Relaxed structures: Pt2NiCu3

In Pt2NiCu3, one Pt atom in 12 was replaced by Fe or Pd. All runs used one cell of 36 atoms, in which the atoms and the lattice relaxed.

Fe substituting for Pt in Pt2NiCu3 (C2/m), 1 in 12, spin-polarized, relaxed in r2SCAN:
36
Lattice="1.3086 4.0012 6.626 1.3086 -4.0012 6.626 8.5948 0 0.0308" pbc="T T T"
Pt 6.655 0 1.194
Cu 4.707 -1.327 2.301
Cu 9 0 2.308
Cu 4.707 1.327 2.301
Ni 2.806 0 3.32
Ni 7.108 -1.271 3.36
Ni 7.108 1.271 3.36
Cu 0.897 -1.301 4.353
Cu 5.225 0 4.394
Cu 0.897 1.301 4.353
Pt 7.544 -2.619 5.446
Pt 3.247 -1.334 5.448
Pt 3.247 1.334 5.448
Pt 7.544 2.619 5.446
Fe 7.551 0 5.498
Cu 9.897 -2.663 6.649
Cu 5.609 -1.316 6.633
Cu 9.893 0 6.646
Cu 5.609 1.316 6.633
Cu 9.897 2.663 6.649
Pt 3.669 -2.667 7.818
Pt 7.957 -1.327 7.815
Pt 3.659 0 7.826
Pt 7.957 1.327 7.815
Pt 3.669 2.667 7.818
Cu 10.293 -1.342 8.949
Cu 6.011 0 8.923
Cu 10.293 1.342 8.949
Ni 4.11 -1.337 9.948
Ni 4.11 1.337 9.948
Ni 8.409 0 9.961
Cu 6.521 -1.342 10.978
Cu 2.203 0 10.975
Cu 6.521 1.342 10.978
Pt 4.56 0 12.07
Cu 6.926 0 13.252

Fe substituting for Pt in Pt2NiCu3 (C2/m), 1 in 12, spin-polarized, relaxed in PBEsol:
36
Lattice="1.2959 3.9711 6.5846 1.2959 -3.9711 6.5846 8.5703 0 0.019" pbc="T T T"
Pt 6.636 0 1.171
Cu 4.691 -1.317 2.278
Cu 8.972 0 2.274
Cu 4.691 1.317 2.278
Ni 7.086 -1.268 3.331
Ni 2.793 0 3.295
Ni 7.086 1.268 3.331
Cu 0.882 -1.289 4.333
Cu 0.882 1.289 4.333
Cu 5.215 0 4.365
Pt 7.519 -2.6 5.415
Pt 3.233 -1.323 5.413
Pt 3.233 1.323 5.413
Pt 7.519 2.6 5.415
Fe 7.522 0 5.455
Cu 9.863 -2.642 6.598
Cu 5.59 -1.3 6.583
Cu 9.846 0 6.587
Cu 5.59 1.3 6.583
Cu 9.863 2.642 6.598
Pt 3.65 -2.647 7.758
Pt 7.921 -1.314 7.755
Pt 3.633 0 7.766
Pt 7.921 1.314 7.755
Pt 3.65 2.647 7.758
Cu 10.251 -1.333 8.875
Cu 5.975 0 8.86
Cu 10.251 1.333 8.875
Ni 4.08 -1.328 9.882
Ni 8.368 0 9.893
Ni 4.08 1.328 9.882
Cu 6.489 -1.332 10.909
Cu 2.181 0 10.911
Cu 6.489 1.332 10.909
Pt 4.532 0 11.994
Cu 6.89 0 13.163

Pd substituting for Pt in Pt2NiCu3 (C2/m), 1 in 12, relaxed in r2SCAN:
36
Lattice="1.3167 4.0116 6.6214 1.3167 -4.0116 6.6214 8.6113 0 0.038" pbc="T T T"
Cu 4.305 0 0.02
Pt 6.668 0 1.213
Cu 4.707 -1.336 2.302
Cu 9.009 0 2.333
Cu 4.707 1.336 2.302
Ni 7.115 -1.344 3.335
Ni 2.807 0 3.322
Ni 7.115 1.344 3.335
Cu 0.911 -1.339 4.341
Cu 0.911 1.339 4.341
Cu 5.227 0 4.358
Pt 3.262 -1.337 5.446
Pt 3.262 1.337 5.446
Pt 7.566 -2.673 5.462
Pd 7.57 0 5.468
Pt 7.566 2.673 5.462
Cu 5.626 -1.338 6.638
Cu 5.626 1.338 6.638
Cu 9.924 -2.669 6.656
Cu 9.927 0 6.661
Cu 9.924 2.669 6.656
Pt 3.674 -2.675 7.818
Pt 7.983 -1.337 7.833
Pt 3.683 0 7.816
Pt 7.983 1.337 7.833
Pt 3.674 2.675 7.818
Cu 10.331 -1.335 8.943
Cu 6.029 0 8.921
Cu 10.331 1.335 8.943
Ni 4.13 -1.337 9.942
Ni 4.13 1.337 9.942
Ni 8.431 0 9.958
Cu 6.54 -1.342 10.98
Cu 2.232 0 10.96
Cu 6.54 1.342 10.98
Pt 4.578 0 12.067

Pd substituting for Pt in Pt2NiCu3 (C2/m), 1 in 12, relaxed in PBEsol:
36
Lattice="1.3067 3.986 6.5938 1.3067 -3.986 6.5938 8.5803 0 0.0311" pbc="T T T"
Cu 4.29 0 0.016
Pt 6.641 0 1.199
Cu 4.687 -1.328 2.284
Cu 8.974 0 2.31
Cu 4.687 1.328 2.284
Ni 7.088 -1.336 3.317
Ni 2.794 0 3.306
Ni 7.088 1.336 3.317
Cu 0.905 -1.33 4.327
Cu 5.205 0 4.341
Cu 0.905 1.33 4.327
Pt 7.537 -2.655 5.44
Pt 3.247 -1.328 5.426
Pd 7.539 0 5.444
Pt 3.247 1.328 5.426
Pt 7.537 2.655 5.44
Cu 9.884 -2.653 6.623
Cu 5.601 -1.329 6.607
Cu 9.885 0 6.626
Cu 5.601 1.329 6.607
Cu 9.884 2.653 6.623
Pt 3.654 -2.658 7.778
Pt 7.947 -1.328 7.791
Pt 3.661 0 7.777
Pt 7.947 1.328 7.791
Pt 3.654 2.658 7.778
Cu 10.286 -1.327 8.894
Cu 5.999 0 8.876
Cu 10.286 1.327 8.894
Ni 4.107 -1.328 9.899
Ni 8.393 0 9.912
Ni 4.107 1.328 9.899
Cu 6.508 -1.333 10.936
Cu 2.216 0 10.919
Cu 6.508 1.333 10.936
Pt 4.553 0 12.02

Pd substituting for Pt in Pt2NiCu3 (C2/m), 1 in 12, relaxed in HSE06:
36
Lattice="1.3454 4.0385 6.5905 1.3454 -4.0385 6.5905 8.7145 0 0.0547" pbc="T T T"
Cu 4.356 0 0.029
Pt 6.749 0 1.225
Cu 4.761 -1.345 2.287
Cu 9.119 0 2.321
Cu 4.761 1.345 2.287
Ni 7.206 -1.354 3.327
Ni 2.846 0 3.311
Ni 7.206 1.354 3.327
Cu 0.936 -1.348 4.334
Cu 0.936 1.348 4.334
Cu 5.301 0 4.36
Pt 7.669 -2.693 5.448
Pt 3.313 -1.346 5.423
Pt 3.313 1.346 5.423
Pt 7.669 2.693 5.448
Pd 7.672 0 5.456
Cu 10.057 -2.688 6.643
Cu 5.706 -1.349 6.617
Cu 1.346 0 6.593
Cu 5.706 1.349 6.617
Cu 10.057 2.688 6.643
Pt 3.733 -2.692 7.786
Pt 8.093 -1.346 7.811
Pt 3.742 0 7.784
Pt 8.093 1.346 7.811
Pt 3.733 2.692 7.786
Cu 10.469 -1.344 8.904
Cu 6.113 0 8.874
Cu 10.469 1.344 8.904
Ni 4.199 -1.346 9.9
Ni 8.552 0 9.925
Ni 4.199 1.346 9.9
Cu 2.286 0 10.923
Cu 6.643 -1.35 10.952
Cu 6.643 1.35 10.952
Pt 4.657 0 12.015
